Relaxed structures: K2CdSnS4

The amount of I in K2CdSnS4 was varied, by putting it in place of one S atom (site 2 of 2) in cells of 48, 32 and 8 atoms. In each cell the atoms and the lattice relaxed.

I substituting for S (site 2 of 2) in K2CdSnS4 (C2), 4.17% I, spin-polarized, relaxed in HSE06:
48
Lattice="-4.9827 9.3166 -5.3618 -9.7349 4.6601 5.2272 4.9697 4.5658 10.605" pbc="T T T"
S -4.58 8.664 -2.274
S -2.079 6.432 -0.551
K -4.88 5.022 -0.021
I -6.925 11.088 -0.048
Cd -4.588 9.374 0.178
S -2.655 10.987 0.48
S -0.493 3.989 2.238
S -10.439 13.659 2.205
Sn -2.578 2.68 2.299
S -5.038 8.202 2.335
Sn -7.288 7.375 2.59
Sn -12.254 12.139 2.552
Sn -2.428 12.116 2.591
K -2.235 6.767 2.718
S -4.471 4.086 2.903
S -9.048 8.985 2.896
K -7.582 12.393 2.942
S -4.54 13.189 2.9
S -7.204 6.11 4.618
S -2.056 11.112 4.751
K -4.833 9.635 5.096
Cd -4.937 14.473 5.056
Cd -4.907 5.082 5.184
Cd -9.705 9.663 5.232
K 0.159 4.697 5.284
Cd 0.003 9.699 5.309
K -9.921 13.867 5.271
S -2.674 6.196 5.815
S -7.567 11.011 5.814
S -5.26 13.537 7.442
S -0.552 8.781 7.618
K 2.548 7.731 7.703
K -7.311 7.06 7.814
Sn -2.5 7.393 7.883
K -2.474 11.545 7.891
Sn -7.229 12.202 7.856
K -7.366 16.415 7.901
S -4.465 8.76 8.137
S -9.245 13.467 8.22
S -2.286 6.129 9.91
S -6.931 11.101 9.97
S 2.001 6.736 10.547
Cd -4.861 9.645 10.487
K -4.76 13.741 10.485
K 4.617 4.845 10.658
S -2.729 11 11.019
S -7.438 15.352 11.188
S -5.249 8.83 12.84

I substituting for S (site 2 of 2) in K2CdSnS4 (C2), 4.17% I, spin-polarized, relaxed in PBEsol:
48
Lattice="-4.9008 8.8852 -5.3685 -9.6101 4.4442 5.2655 4.9131 4.3931 10.6615" pbc="T T T"
S -4.522 8.372 -2.293
S -2.082 6.147 -0.517
K -4.812 4.702 -0.014
I -6.873 10.613 -0.008
K -0.286 0.241 0.071
Cd -4.479 8.979 0.145
S -2.576 10.594 0.446
S -0.473 3.773 2.269
S -4.935 7.935 2.336
S -10.209 13.072 2.253
Sn -2.559 2.446 2.364
Sn -7.178 7.074 2.599
Sn -12.077 11.594 2.58
Sn -2.399 11.619 2.627
K -2.216 6.465 2.707
S -4.433 3.915 2.935
S -8.989 8.648 2.915
S -4.506 12.724 2.882
K -7.434 11.685 3.058
S -7.075 5.889 4.686
S -2.071 10.616 4.803
Cd -4.845 13.801 5.125
Cd -4.817 4.805 5.232
K -4.699 8.935 5.202
K 0.132 4.505 5.278
Cd -9.619 9.151 5.281
Cd 0.006 9.254 5.332
K -9.787 13.211 5.312
S -2.648 6.028 5.792
S -7.418 10.365 5.897
S -5.15 12.996 7.516
S -0.46 8.433 7.669
K -7.195 6.853 7.848
K 2.531 7.218 7.754
Sn -2.437 7.077 7.948
K -2.422 11.108 7.944
Sn -7.12 11.631 7.908
K -7.269 15.735 7.97
S -4.4 8.452 8.231
S -9.151 12.903 8.258
S -2.265 5.854 10.01
S -6.855 10.595 10.064
S 2.022 6.445 10.626
Cd -4.776 9.201 10.586
K -4.729 13.114 10.561
S -2.645 10.528 11.071
S -7.338 14.707 11.22
S -5.172 8.578 12.966

I substituting for S (site 2 of 2) in K2CdSnS4 (C2), 4.17% I, spin-polarized, relaxed in r2SCAN:
48
Lattice="-4.9452 8.9528 -5.4177 -9.6999 4.4679 5.2995 4.9682 4.422 10.7423" pbc="T T T"
S -4.536 8.43 -2.313
S -2.093 6.191 -0.55
K -4.854 4.732 -0.027
I -6.946 10.697 -0.018
K -0.27 0.229 0.079
Cd -4.526 9.047 0.145
S -2.584 10.649 0.478
S -0.486 3.803 2.278
S -10.313 13.146 2.256
Sn -2.567 2.479 2.356
S -5.007 7.996 2.352
Sn -7.242 7.115 2.612
Sn -12.183 11.676 2.591
Sn -2.417 11.703 2.646
K -2.233 6.543 2.718
S -4.44 3.933 2.944
S -9.065 8.671 2.926
S -4.525 12.806 2.898
K -7.495 11.764 3.071
S -7.13 5.932 4.701
S -2.083 10.696 4.82
K -4.749 9.017 5.239
Cd -4.886 13.89 5.158
K 0.123 4.54 5.319
Cd -4.855 4.828 5.265
Cd -9.703 9.197 5.302
K -9.843 13.292 5.333
Cd 0.015 9.32 5.369
S -2.674 6.082 5.842
S -7.498 10.453 5.946
S -5.221 13.061 7.564
S -0.468 8.479 7.717
K 2.565 7.246 7.805
K -7.258 6.905 7.916
Sn -2.449 7.131 7.995
K -2.431 11.201 8.007
Sn -7.19 11.704 7.962
K -7.327 15.868 8.01
S -4.411 8.505 8.285
S -9.212 12.988 8.31
S -2.27 5.923 10.066
S -6.916 10.648 10.106
K -4.778 13.214 10.635
S 2.052 6.476 10.71
Cd -4.814 9.241 10.662
S -2.663 10.581 11.174
S -7.409 14.842 11.299
S -5.247 8.63 13.062

I substituting for S (site 2 of 2) in K2CdSnS4 (C2), 6.25% I, spin-polarized, relaxed in HSE06:
32
Lattice="-9.9459 0.0641 -0.1046 -0.1717 0.1142 -10.5088 -4.8216 -9.3069 5.296" pbc="T T T"
S -5.537 -0.204 -8.423
Sn -7.467 -1.572 -8.02
K -2.62 -2.178 -7.661
S -9.516 -0.352 -7.666
S -4.541 -4.933 -7.518
S -7.07 -2.561 -5.836
Cd -10.004 -8.671 -5.542
K -5.408 -8.846 -5.301
S -8.119 -7.02 -5.277
Cd -5.079 -4.112 -5.18
K -9.765 -4.048 -5.171
S -2.721 -3.371 -4.514
S -10.171 -0.924 -3.069
K -12.451 -6.615 -3.012
S -5.672 -5.215 -3.005
Sn -7.733 -6.54 -2.907
Sn -2.412 -1.956 -2.607
K -7.36 -2.327 -2.42
S -4.493 -0.781 -2.446
S -9.608 -5.118 -2.261
S -2.1 -2.742 -0.347
K -4.715 -4.562 -0.095
K -10.171 -9.081 0.026
I -7.067 -7.697 0.02
Cd -9.967 -4.097 0.02
Cd -14.451 -9.035 0.101
S -12.672 -7.256 0.342
S -7.583 -3.177 0.638
S -10.47 -4.949 2.38
Sn -12.386 -6.38 2.571
K -7.411 -5.656 2.654
S -12.207 -7.919 4.383

I substituting for S (site 2 of 2) in K2CdSnS4 (C2), 6.25% I, spin-polarized, relaxed in PBEsol:
32
Lattice="-9.9275 0.1022 -0.1069 -0.1749 0.1235 -10.4393 -4.774 -8.9065 5.2712" pbc="T T T"
S -5.428 -0.149 -8.399
Sn -7.388 -1.493 -7.99
S -9.449 -0.276 -7.676
K -2.621 -1.991 -7.508
S -4.612 -4.725 -7.42
S -7.038 -2.32 -5.72
K -5.412 -8.338 -5.251
S -8.103 -6.591 -5.252
Cd -5.123 -3.911 -5.092
K -9.7 -3.774 -5.096
S -2.707 -3.362 -4.456
K -12.431 -6.287 -3.045
S -10.085 -0.824 -3.042
S -5.663 -4.995 -2.92
Sn -7.777 -6.268 -2.835
Sn -2.372 -1.869 -2.604
S -4.448 -0.658 -2.512
K -7.31 -2.132 -2.344
S -9.656 -4.832 -2.188
S -2.08 -2.492 -0.275
I -6.977 -7.631 -0.122
K -4.65 -4.303 -0.066
K -10.157 -8.526 -0.01
Cd -14.234 -8.702 0.068
Cd -9.977 -3.834 0.076
S -12.637 -6.798 0.291
S -7.53 -3.134 0.62
S -10.434 -4.649 2.435
K -7.436 -5.637 2.491
Sn -12.371 -6.069 2.585
S -12.167 -7.707 4.321
Cd -9.759 -8.377 4.912

I substituting for S (site 2 of 2) in K2CdSnS4 (C2), 6.25% I, spin-polarized, relaxed in r2SCAN:
32
Lattice="-10.0008 0.0703 -0.1043 -0.172 0.1207 -10.539 -4.8411 -9.0371 5.3201" pbc="T T T"
S -5.537 -0.162 -8.447
Sn -7.497 -1.501 -8.051
K -2.636 -2.035 -7.653
S -9.562 -0.291 -7.719
S -4.59 -4.778 -7.529
S -7.125 -2.451 -5.834
K -5.439 -8.541 -5.311
S -8.166 -6.78 -5.294
Cd -5.133 -4.001 -5.175
K -9.813 -3.898 -5.15
S -2.739 -3.333 -4.529
S -10.209 -0.901 -3.079
K -12.53 -6.39 -3.03
S -5.698 -5.098 -2.995
Sn -7.784 -6.403 -2.899
Sn -2.418 -1.914 -2.619
S -4.516 -0.752 -2.485
K -7.395 -2.217 -2.422
S -9.657 -4.976 -2.236
S -2.117 -2.639 -0.326
K -4.751 -4.421 -0.084
K -10.201 -8.754 0.014
I -7.069 -7.508 0.031
Cd -10.028 -3.974 0.049
Cd -14.467 -8.808 0.092
S -12.721 -7.001 0.326
S -7.619 -3.087 0.615
S -10.521 -4.77 2.43
Sn -12.455 -6.19 2.59
K -7.463 -5.501 2.661
S -12.28 -7.761 4.386
Cd -9.882 -8.541 4.978

I substituting for S (site 2 of 2) in K2CdSnS4 (C2), 25% I, spin-polarized, relaxed in HSE06:
8
Lattice="-4.7577 -4.6895 0.001 -4.6975 4.6239 -0.4626 -0.2572 4.9345 -6.1589" pbc="T T T"
Cd -4.685 5.05 -6.321
S -2.955 6.934 -6.139
K -0.426 4.895 -5.998
S -5.236 4.334 -3.962
Sn -7.253 2.931 -3.832
K -2.416 2.424 -2.991
S -4.466 -0.322 -2.681
I -6.917 1.875 -0.669

I substituting for S (site 2 of 2) in K2CdSnS4 (C2), 25% I, spin-polarized, relaxed in PBEsol:
8
Lattice="-4.7168 -4.5581 -0.0102 -4.5782 4.4116 -0.4061 -0.1841 4.7083 -6.0781" pbc="T T T"
Cd -4.494 4.715 -6.227
S -2.816 6.621 -6.055
K -0.341 4.67 -5.901
S -5.064 4.11 -3.861
Sn -7.086 2.679 -3.721
K -2.36 2.328 -2.95
S -4.429 -0.322 -2.661
I -6.808 1.77 -0.628

I substituting for S (site 2 of 2) in K2CdSnS4 (C2), 25% I, spin-polarized, relaxed in r2SCAN:
8
Lattice="-4.7624 -4.5859 -0.0083 -4.6753 4.4936 -0.448 -0.2382 4.7939 -6.1604" pbc="T T T"
Cd -4.62 4.826 -6.324
S -2.92 6.749 -6.152
K -0.397 4.768 -5.984
S -5.207 4.205 -3.941
Sn -7.23 2.789 -3.828
K -2.435 2.39 -2.994
S -4.471 -0.322 -2.697
I -6.908 1.826 -0.653
